Relaxed structures: Ba2ZrTiO6

One point defect at a time was put into Ba2ZrTiO6: Ti vacancy; Zr-on-Ti antisite; O interstitial. The perfect cell has 40 atoms. Its lattice was held, and the atoms relaxed.

Ba2ZrTiO6 (Pmm2), relaxed in PBEsol:
{"group": "Pmm2", "cell": {"a": 4.091, "b": 8.085, "c": 4.149}, "sites": [["Ba", "2g", 0, 0.2593, 0.0083], ["O", "1a", 0, 0, 0.4923], ["O", "1b", 0, 0.5, 0.4928], ["O", "1c", 0.5, 0, 0.9941], ["O", "1d", 0.5, 0.5, 0.9697], ["O", "2h", 0.5, 0.2615, 0.4822], ["Ti", "1d", 0.5, 0.5, 0.5312], ["Zr", "1c", 0.5, 0, 0.4985]]}

A neutral Ti vacancy in Ba2ZrTiO6 (Pmm2), 40-atom cell, spin-polarized, relaxed in PBEsol:
{"group": "Fmm2", "cell": {"a": 16.171, "b": 16.364, "c": 8.298}, "sites": [["Ba", "16e", 0.1158, 0.1211, 0.2649], ["Ba", "16e", 0.1165, 0.1225, 0.7417], ["O", "4a", 0, 0, 0.2207], ["O", "4a", 0, 0, 0.7606], ["O", "8b", 0.25, 0.25, 0.248], ["O", "8c", 0, 0.1224, 0.9937], ["O", "8c", 0, 0.1422, 0.4929], ["O", "8c", 0, 0.2492, 0.239], ["O", "8d", 0.1195, 0, 0.979], ["O", "8d", 0.1267, 0, 0.5136], ["O", "8d", 0.2404, 0, 0.25], ["O", "16e", 0.1202, 0.2446, 0.9944], ["O", "16e", 0.2477, 0.1252, 0.4973], ["Ti", "4a", 0, 0, 0.004], ["Ti", "8c", 0, 0.2464, 0.0146], ["Zr", "8b", 0.25, 0.25, 0.4995], ["Zr", "8d", 0.2492, 0, 0.002]]}

A neutral Zr-on-Ti antisite in Ba2ZrTiO6 (Pmm2), 40-atom cell, relaxed in PBEsol:
{"group": "Fmm2", "cell": {"a": 16.171, "b": 16.364, "c": 8.298}, "sites": [["Ba", "16e", 0.1211, 0.1258, 0.7563], ["Ba", "16e", 0.1217, 0.1261, 0.2511], ["O", "4a", 0, 0, 0.2384], ["O", "4a", 0, 0, 0.753], ["O", "8b", 0.25, 0.25, 0.248], ["O", "8c", 0, 0.1251, 0.9981], ["O", "8c", 0, 0.1295, 0.4961], ["O", "8c", 0, 0.25, 0.236], ["O", "8d", 0.1185, 0, 0.997], ["O", "8d", 0.1252, 0, 0.4912], ["O", "8d", 0.2483, 0, 0.7488], ["O", "16e", 0.1196, 0.2497, 0.9926], ["O", "16e", 0.2479, 0.1253, 0.998], ["Ti", "4a", 0, 0, 0.007], ["Ti", "8c", 0, 0.249, 0.0166], ["Zr", "4a", 0, 0, 0.5047], ["Zr", "8b", 0.25, 0.25, 0.4997], ["Zr", "8d", 0.2479, 0, 0.0009]]}

A neutral Zr-on-Ti antisite in Ba2ZrTiO6 (Pmm2), 40-atom cell, relaxed in r2SCAN:
{"group": "Fmm2", "cell": {"a": 16.267, "b": 16.458, "c": 8.362}, "sites": [["Ba", "16e", 0.1211, 0.1257, 0.756], ["Ba", "16e", 0.1218, 0.1261, 0.2506], ["O", "4a", 0, 0, 0.2374], ["O", "4a", 0, 0, 0.7517], ["O", "8b", 0.25, 0.25, 0.248], ["O", "8c", 0, 0.125, 0.9981], ["O", "8c", 0, 0.1295, 0.4958], ["O", "8c", 0, 0.25, 0.7342], ["O", "8d", 0.1185, 0, 0.9973], ["O", "8d", 0.1251, 0, 0.4927], ["O", "8d", 0.2488, 0, 0.7487], ["O", "16e", 0.1196, 0.2496, 0.9932], ["O", "16e", 0.2482, 0.1253, 0.9984], ["Ti", "4a", 0, 0, 0.0079], ["Ti", "8c", 0, 0.2492, 0.0172], ["Zr", "4a", 0, 0, 0.5052], ["Zr", "8b", 0.25, 0.25, 0.4996], ["Zr", "8d", 0.2481, 0, 0.0007]]}

A neutral O interstitial in Ba2ZrTiO6 (Pmm2), 40-atom cell, relaxed in PBEsol:
{"group": "Fmm2", "cell": {"a": 16.171, "b": 16.364, "c": 8.298}, "sites": [["Ba", "8d", 0.135, 0, 0.6436], ["Ba", "8d", 0.1357, 0, 0.1265], ["Ba", "16e", 0.1277, 0.2498, 0.1354], ["O", "4a", 0, 0, 0.2938], ["O", "4a", 0, 0, 0.4681], ["O", "4a", 0, 0, 0.8784], ["O", "8b", 0.25, 0.25, 0.3784], ["O", "8c", 0, 0.1349, 0.1258], ["O", "8c", 0, 0.1356, 0.6326], ["O", "8c", 0, 0.2483, 0.3793], ["O", "8d", 0.2492, 0, 0.3793], ["O", "16e", 0.1299, 0.123, 0.373], ["O", "16e", 0.1315, 0.1246, 0.8744], ["O", "16e", 0.2496, 0.1255, 0.6168], ["Ti", "16e", 0.2492, 0.1265, 0.3974], ["Zr", "8c", 0, 0.1254, 0.8806], ["Zr", "8c", 0, 0.1267, 0.3808]]}

A neutral O interstitial in Ba2ZrTiO6 (Pmm2), 40-atom cell, relaxed in r2SCAN:
{"group": "Fmm2", "cell": {"a": 16.267, "b": 16.458, "c": 8.362}, "sites": [["Ba", "8d", 0.1346, 0, 0.6435], ["Ba", "8d", 0.1352, 0, 0.1264], ["Ba", "16e", 0.1279, 0.2498, 0.1353], ["O", "4a", 0, 0, 0.2944], ["O", "4a", 0, 0, 0.4676], ["O", "4a", 0, 0, 0.8789], ["O", "8b", 0.25, 0.25, 0.3783], ["O", "8c", 0, 0.1342, 0.1256], ["O", "8c", 0, 0.1349, 0.6328], ["O", "8c", 0, 0.2483, 0.3795], ["O", "8d", 0.2491, 0, 0.3791], ["O", "16e", 0.13, 0.1232, 0.3736], ["O", "16e", 0.1317, 0.1247, 0.8749], ["O", "16e", 0.2496, 0.1256, 0.615], ["Ti", "16e", 0.2492, 0.1264, 0.3981], ["Zr", "8c", 0, 0.1255, 0.8807], ["Zr", "8c", 0, 0.1269, 0.3809]]}
